Relaxed structures: Fe2PtNi

Films of Fe2PtNi with (100) faces were cut to different thicknesses. Each has the bulk's composition, and bare surfaces. The in-plane lattice was held at the bulk's, and all atoms relaxed.

The (100) surface of Fe2PtNi (I-4m2), 3.7 Å film, spin-polarized, relaxed in PBEsol:
8
Lattice="7.3042 0 0 0 3.6533 0 0 0 14.8267" pbc="T T F"
Fe 3.825 1.827 6.351
Fe 1.491 0 6.591
Pt 5.668 0 6.573
Ni 7.275 1.827 6.913
Ni 3.623 0 7.913
Fe 5.143 1.827 8.236
Pt 2.016 1.827 8.253
Fe 0.173 0 8.476

The (100) surface of Fe2PtNi (I-4m2), 5.5 Å film, spin-polarized, relaxed in PBEsol:
12
Lattice="7.3042 0 0 0 3.6533 0 0 0 16.6534" pbc="T T F"
Fe 1.706 0 6.531
Pt 5.506 0 6.535
Ni 0.002 1.827 6.648
Fe 3.714 1.827 6.552
Fe 0.055 0 8.327
Ni 3.649 0 8.327
Pt 1.89 1.827 8.327
Fe 5.419 1.827 8.327
Ni 0.002 1.827 10.006
Fe 1.706 0 10.122
Pt 5.506 0 10.118
Fe 3.714 1.827 10.101

The (100) surface of Fe2PtNi (I-4m2), 7.3 Å film, spin-polarized, relaxed in PBEsol:
16
Lattice="7.3042 0 0 0 3.6533 0 0 0 18.4801" pbc="T T F"
Fe 1.623 0 6.542
Pt 5.518 0 6.511
Fe 3.749 1.827 6.607
Ni 7.293 1.827 6.636
Ni 3.667 0 8.284
Pt 1.855 1.827 8.303
Fe 5.49 1.827 8.315
Fe 0.022 0 8.35
Fe 3.674 1.827 10.13
Fe 1.838 0 10.165
Pt 5.507 0 10.177
Ni 0.015 1.827 10.196
Ni 3.641 0 11.844
Fe 0.096 0 11.873
Fe 5.276 1.827 11.939
Pt 1.866 1.827 11.969
